Crystal record: Y2Cr2Al2O9 (Pbam)

The starting structure is that of Bi2Al4O9 (Pbam), with the Al on one of its sites replaced by Cr, and Bi replaced by Y.

VASP relaxed the atoms and the lattice in PBE+U, with PBE PAW potentials (O, Al, Cr_pv, Y_sv), a 520 eV cutoff, Gaussian smearing of 0.05 eV, U = 3.7 eV on Cr d and 3×3×4 k-points along the computed cell's own vectors. r2SCAN was run once at that geometry, with no U, from the same starting spins. Its potential for Cr has the 3p shell in the core. The spins are collinear and spin–orbit coupling is left out, so no moment has an orbital part. An atom's moment is the part within a sphere round it, so the atoms' moments needn't add up to the cell's. In a test, such moments on V to Ni lay typically 0.2 to 0.4 μB from measured ordered moments. In a test, a search of spin orders like the one below ended with antiparallel spins for three in four known antiferromagnets, and with parallel ones for seven in eight ferromagnets.

Computing times, on virtual CPUs of a shared Intel Xeon server
Method | k-points | Work | Runs | Total CPU time
PBE+U (VASP) | 3×3×4 | 1 cell of 30 atoms, relaxed | 6 | 3 h
r2SCAN (VASP) | 3×3×4 | 1 cell of 30 atoms, fixed geometry | 1 | 50 min
A total includes any relaxation, mostly from another method's geometry, and further runs for band edges, spin states, other properties or references, whose cells and meshes can differ.

A machine-learned potential finds that the relaxed structure, once disturbed, distorts and gains about 21 meV per atom or more. The PBE+U formation energy is against the pure elements, each relaxed by the same method but with no U on Cr. It includes the fitted corrections of Wang et al. (2021) that the Materials Project uses: −0.687 eV for each O and −1.999 eV for each Cr. In a test on known compounds, such values lay typically 0.05 eV per atom from measured enthalpies, and over 0.18 in one case of ten. It doesn't show whether the crystal is stable against other compounds.

Net spin moment of the 30-atom cell: PBE+U gives 0.00 μB, r2SCAN gives 0.00 μB
Formation energy: PBE+U gives −3.202 eV/atom
Volume: PBE+U gives 12.48 Å³ per atom

In PBE+U the state given has antiparallel spins that cancel, and a gap at the computed k-points. Its spins started with sizes of 4 μB on Cr. The crystal was first relaxed from a start with parallel spins, and two other patterns of signs were then tried at that geometry. The lower lay 12 meV per atom of Cr below the first state, so it was relaxed in its turn and is the one given. The first had parallel spins, with a net moment of 12.00 μB for this cell. An order that wasn't tried may lie lower. The relaxation kept the symmetry of the atoms and their starting spins. Any distortions of under 0.02 Å were then averaged out.

The crystal is orthorhombic (Pbam). Its 30-atom cell in JSON:
{"lattice_angstrom": [[7.4216, 0.0, 0.0], [0.0, 8.5398, 0.0], [0.0, 0.0, 5.9096]], "species": ["O", "O", "O", "O", "O", "O", "O", "O", "O", "O", "O", "O", "O", "O", "O", "O", "O", "O", "Al", "Al", "Al", "Al", "Cr", "Cr", "Cr", "Cr", "Y", "Y", "Y", "Y"], "fractional": [[0.3193, 0.9583, 0.0], [0.6807, 0.0417, 0.0], [0.8193, 0.5417, 0.0], [0.1807, 0.4583, 0.0], [0.3466, 0.919, 0.5], [0.6534, 0.081, 0.5], [0.8466, 0.581, 0.5], [0.1534, 0.419, 0.5], [0.9057, 0.2729, 0.2409], [0.0943, 0.7271, 0.2409], [0.4057, 0.2271, 0.7591], [0.5943, 0.7729, 0.7591], [0.0, 0.0, 0.5], [0.5, 0.5, 0.5], [0.4057, 0.2271, 0.2409], [0.5943, 0.7729, 0.2409], [0.9057, 0.2729, 0.7591], [0.0943, 0.7271, 0.7591], [0.1289, 0.8353, 0.5], [0.8711, 0.1647, 0.5], [0.6289, 0.6647, 0.5], [0.3711, 0.3353, 0.5], [0.0, 0.5, 0.2556], [0.5, 0.0, 0.7444], [0.0, 0.5, 0.7444], [0.5, 0.0, 0.2556], [0.3282, 0.6993, 0.0], [0.6718, 0.3007, 0.0], [0.8282, 0.8007, 0.0], [0.1718, 0.1993, 0.0]]}

Spin moments in μB, in the same order of atoms:
PBE+U: 0.00 0.00 0.00 0.00 0.00 0.00 0.00 0.00 −0.01 −0.01 −0.01 −0.01 0.00 0.00 0.01 0.01 0.01 0.01 0.00 0.00 0.00 0.00 2.89 2.89 −2.89 −2.89 0.00 0.00 0.00 0.00
r2SCAN: 0.00 0.00 0.00 0.00 0.00 0.00 0.00 0.00 0.00 0.00 0.00 0.00 0.00 0.00 0.00 0.00 0.00 0.00 0.00 0.00 0.00 0.00 2.82 2.82 −2.82 −2.82 0.00 0.00 0.00 0.00